Computed properties of Ta2Re2SeTe7 (P3m1)

Ta2Re2SeTe7 was modelled from W2Re2SeTe7 (P3m1; itself made from WTe2 by substitution) by replacing W by Ta.

How was it computed?
We optimised the atoms and lattice with plane-wave r2SCAN+rVV10 in our DFT code, keeping the symmetry. For comparison we relaxed it with rVV10 (our DFT code).

Computing times, on virtual CPUs of a shared Intel Xeon (Granite Rapids) server
Method | k-points | One run
r2SCAN+rVV10 (our DFT code) | 10×10×1 | 2.6 min on 2 CPUs
r2SCAN+rVV10 (VASP) | 10×10×1 | not given
rVV10 (our DFT code) | 10×10×1 | 3.3 min on 1 CPU
One run is the wall time to compute the 12-atom cell from scratch, at fixed geometry with those k-points, plus any analysis of its bands, orbitals and charges, which differs between methods.

A machine-learned potential finds that this structure, once disturbed, distorts and gains at least 38 meV per atom. The density of states is a broadened average over interpolated bands, and can be 20% or more from the value at the Fermi level itself.

What does the calculation predict?
Formation energy (eV/atom): r2SCAN+rVV10 gives −0.141, rVV10 gives −0.020
Volume per atom (Å³): r2SCAN+rVV10 gives 25.90, rVV10 gives 26.84
Density of states within 0.4 eV of E_F (states/eV per atom): r2SCAN+rVV10 gives 0.65, rVV10 gives 0.74

It has no band gap in r2SCAN+rVV10, and the states at the Fermi level are mainly Ta d and Re d.

Where are the atoms?
{"space_group": "P3m1 (No. 156)", "abc_angstrom": [3.638, 3.638, 27.117], "angles": [90, 90, 120], "sites": [["Se", "1b", 0.3333, 0.6667, 0.0634], ["Te", "1a", 0, 0, 0.4365], ["Te", "1b", 0.3333, 0.6667, 0.1791], ["Te", "1a", 0, 0, 0.3019], ["Te", "1a", 0, 0, 0.943], ["Te", "1b", 0.3333, 0.6667, 0.5623], ["Te", "1b", 0.3333, 0.6667, 0.697], ["Te", "1a", 0, 0, 0.8197], ["Ta", "1b", 0.3333, 0.6667, 0.3693], ["Ta", "1a", 0, 0, 0.6296], ["Re", "1a", 0, 0, 0.1165], ["Re", "1b", 0.3333, 0.6667, 0.8816]]}